Relaxed structures: Y8BTe4S3

In Y8BTe4S3, one S atom in 6 was replaced by C or Se. All runs used one cell of 32 atoms, in which the atoms and the lattice relaxed.

Y8BTe4S3 (R-3m), relaxed in r2SCAN:
{"group": "R-3m", "cell": {"a": 8.113, "c": 21.007}, "sites": [["B", "3a", 0, 0, 0], ["S", "9e", 0, 0.5, 0], ["Te", "3b", 0, 0, 0.5], ["Te", "9d", 0, 0.5, 0.5], ["Y", "6c", 0, 0, 0.2645], ["Y", "18h", 0.0213, 0.5106, 0.7342]]}

Y8BTe4S3 (R-3m), relaxed in PBEsol:
{"group": "R-3m", "cell": {"a": 7.981, "c": 20.808}, "sites": [["B", "3a", 0, 0, 0], ["S", "9e", 0, 0.5, 0], ["Te", "3b", 0, 0, 0.5], ["Te", "9d", 0, 0.5, 0.5], ["Y", "6c", 0, 0, 0.2646], ["Y", "18h", 0.0187, 0.5093, 0.7344]]}

Y8BTe4S3 (R-3m), relaxed in HSE06:
{"group": "R-3m", "cell": {"a": 8.071, "c": 20.973}, "sites": [["B", "3a", 0, 0, 0], ["S", "9e", 0, 0.5, 0], ["Te", "3b", 0, 0, 0.5], ["Te", "9d", 0, 0.5, 0.5], ["Y", "6c", 0, 0, 0.2647], ["Y", "18h", 0.021, 0.5105, 0.7341]]}

Y8BTe4S3 (R-3m), relaxed in HSE12s:
{"group": "R-3m", "cell": {"a": 8.074, "c": 20.961}, "sites": [["B", "3a", 0, 0, 0], ["S", "9e", 0, 0.5, 0], ["Te", "3b", 0, 0, 0.5], ["Te", "9d", 0, 0.5, 0.5], ["Y", "6c", 0, 0, 0.2645], ["Y", "18h", 0.0209, 0.5105, 0.7342]]}

C substituting for S in Y8BTe4S3 (R-3m), 1 in 6, relaxed in r2SCAN:
{"group": "C2/m", "cell": {"a": 14.021, "b": 8.051, "c": 14.714, "beta": 108.4}, "sites": [["B", "2a", 0, 0, 0], ["B", "2d", 0, 0.5, 0.5], ["C", "2c", 0, 0, 0.5], ["S", "2b", 0, 0.5, 0], ["S", "4e", 0.25, 0.25, 0], ["S", "4f", 0.25, 0.25, 0.5], ["Te", "4i", 0.2484, 0.5, 0.2481], ["Te", "4i", 0.2488, 0.5, 0.7438], ["Te", "8j", 0.0002, 0.2511, 0.2492], ["Y", "4i", 0.1179, 0, 0.4021], ["Y", "4i", 0.1222, 0, 0.8975], ["Y", "4i", 0.1223, 0.5, 0.3996], ["Y", "4i", 0.1336, 0.5, 0.8938], ["Y", "8j", 0.1049, 0.246, 0.598], ["Y", "8j", 0.1132, 0.2323, 0.103]]}

C substituting for S in Y8BTe4S3 (R-3m), 1 in 6, relaxed in PBEsol:
{"group": "C2/m", "cell": {"a": 13.78, "b": 7.924, "c": 14.566, "beta": 108.26}, "sites": [["B", "2a", 0, 0, 0], ["B", "2d", 0, 0.5, 0.5], ["C", "2c", 0, 0, 0.5], ["S", "2b", 0, 0.5, 0], ["S", "4e", 0.25, 0.25, 0], ["S", "4f", 0.25, 0.25, 0.5], ["Te", "4i", 0.2484, 0.5, 0.2484], ["Te", "4i", 0.2485, 0.5, 0.7435], ["Te", "8j", 0.0004, 0.2511, 0.2494], ["Y", "4i", 0.1195, 0, 0.4018], ["Y", "4i", 0.1233, 0, 0.8971], ["Y", "4i", 0.1238, 0.5, 0.3992], ["Y", "4i", 0.1334, 0.5, 0.8941], ["Y", "8j", 0.1059, 0.2448, 0.5983], ["Y", "8j", 0.1139, 0.2341, 0.1033]]}

C substituting for S in Y8BTe4S3 (R-3m), 1 in 6, relaxed in HSE06:
{"group": "C2/m", "cell": {"a": 13.95, "b": 8.012, "c": 14.678, "beta": 108.36}, "sites": [["B", "2a", 0, 0, 0], ["B", "2d", 0, 0.5, 0.5], ["C", "2c", 0, 0, 0.5], ["S", "2b", 0, 0.5, 0], ["S", "4e", 0.25, 0.25, 0], ["S", "4f", 0.25, 0.25, 0.5], ["Te", "4i", 0.2483, 0.5, 0.2479], ["Te", "4i", 0.2488, 0.5, 0.7437], ["Te", "8j", 0.0003, 0.2512, 0.2492], ["Y", "4i", 0.1184, 0, 0.4022], ["Y", "4i", 0.1222, 0, 0.8976], ["Y", "4i", 0.1228, 0.5, 0.3998], ["Y", "4i", 0.1335, 0.5, 0.894], ["Y", "8j", 0.1048, 0.2461, 0.5981], ["Y", "8j", 0.1131, 0.2323, 0.1029]]}

C substituting for S in Y8BTe4S3 (R-3m), 1 in 6, relaxed in HSE12s:
{"group": "C2/m", "cell": {"a": 13.953, "b": 8.014, "c": 14.674, "beta": 108.37}, "sites": [["B", "2a", 0, 0, 0], ["B", "2d", 0, 0.5, 0.5], ["C", "2c", 0, 0, 0.5], ["S", "2b", 0, 0.5, 0], ["S", "4e", 0.25, 0.25, 0], ["S", "4f", 0.25, 0.25, 0.5], ["Te", "4i", 0.2483, 0.5, 0.2479], ["Te", "4i", 0.2488, 0.5, 0.7438], ["Te", "8j", 0.0003, 0.2512, 0.2492], ["Y", "4i", 0.1182, 0, 0.4021], ["Y", "4i", 0.1222, 0, 0.8974], ["Y", "4i", 0.1227, 0.5, 0.3997], ["Y", "4i", 0.1334, 0.5, 0.8938], ["Y", "8j", 0.1049, 0.246, 0.5981], ["Y", "8j", 0.1132, 0.2324, 0.103]]}

Se substituting for S in Y8BTe4S3 (R-3m), 1 in 6, relaxed in r2SCAN:
{"group": "C2/m", "cell": {"a": 14.093, "b": 8.154, "c": 14.783, "beta": 108.61}, "sites": [["B", "2a", 0, 0, 0], ["B", "2d", 0, 0.5, 0.5], ["S", "2b", 0, 0.5, 0], ["S", "4e", 0.25, 0.25, 0], ["S", "4f", 0.25, 0.25, 0.5], ["Se", "2c", 0, 0, 0.5], ["Te", "4i", 0.2496, 0, 0.2466], ["Te", "4i", 0.25, 0.5, 0.2498], ["Te", "8j", 0.0003, 0.2501, 0.2501], ["Y", "4i", 0.1219, 0, 0.8987], ["Y", "4i", 0.1224, 0.5, 0.399], ["Y", "4i", 0.1313, 0.5, 0.8973], ["Y", "4i", 0.1369, 0, 0.3941], ["Y", "8j", 0.1112, 0.2346, 0.1008], ["Y", "8j", 0.1141, 0.2718, 0.6029]]}

Se substituting for S in Y8BTe4S3 (R-3m), 1 in 6, relaxed in PBEsol:
{"group": "C2/m", "cell": {"a": 13.864, "b": 8.021, "c": 14.633, "beta": 108.49}, "sites": [["B", "2a", 0, 0, 0], ["B", "2d", 0, 0.5, 0.5], ["S", "2b", 0, 0.5, 0], ["S", "4e", 0.25, 0.25, 0], ["S", "4f", 0.25, 0.25, 0.5], ["Se", "2c", 0, 0, 0.5], ["Te", "4i", 0.2495, 0, 0.2466], ["Te", "4i", 0.2499, 0, 0.7501], ["Te", "8j", 0.0001, 0.2501, 0.25], ["Y", "4i", 0.1232, 0, 0.8984], ["Y", "4i", 0.1235, 0.5, 0.3984], ["Y", "4i", 0.1316, 0.5, 0.8975], ["Y", "4i", 0.1365, 0, 0.3943], ["Y", "8j", 0.1121, 0.2366, 0.1012], ["Y", "8j", 0.1148, 0.2699, 0.6033]]}

Se substituting for S in Y8BTe4S3 (R-3m), 1 in 6, relaxed in HSE06:
{"group": "C2/m", "cell": {"a": 14.021, "b": 8.111, "c": 14.754, "beta": 108.54}, "sites": [["B", "2a", 0, 0, 0], ["B", "2d", 0, 0.5, 0.5], ["S", "2b", 0, 0.5, 0], ["S", "4e", 0.25, 0.25, 0], ["S", "4f", 0.25, 0.25, 0.5], ["Se", "2c", 0, 0, 0.5], ["Te", "4i", 0.2497, 0, 0.2466], ["Te", "4i", 0.25, 0.5, 0.2499], ["Te", "8j", 0.0002, 0.2501, 0.2501], ["Y", "4i", 0.1221, 0, 0.8988], ["Y", "4i", 0.1225, 0.5, 0.399], ["Y", "4i", 0.1314, 0.5, 0.8976], ["Y", "4i", 0.1368, 0, 0.3945], ["Y", "8j", 0.1112, 0.2348, 0.1007], ["Y", "8j", 0.1141, 0.2715, 0.6027]]}

Se substituting for S in Y8BTe4S3 (R-3m), 1 in 6, relaxed in HSE12s:
{"group": "C2/m", "cell": {"a": 14.026, "b": 8.115, "c": 14.747, "beta": 108.56}, "sites": [["B", "2a", 0, 0, 0], ["B", "2d", 0, 0.5, 0.5], ["S", "2b", 0, 0.5, 0], ["S", "4e", 0.25, 0.25, 0], ["S", "4f", 0.25, 0.25, 0.5], ["Se", "2c", 0, 0, 0.5], ["Te", "4i", 0.2496, 0, 0.2467], ["Te", "4i", 0.25, 0.5, 0.2499], ["Te", "8j", 0.0002, 0.2501, 0.25], ["Y", "4i", 0.1221, 0, 0.8987], ["Y", "4i", 0.1225, 0.5, 0.3989], ["Y", "4i", 0.1314, 0.5, 0.8974], ["Y", "4i", 0.1366, 0, 0.3942], ["Y", "8j", 0.1113, 0.2349, 0.1008], ["Y", "8j", 0.1141, 0.2714, 0.6028]]}
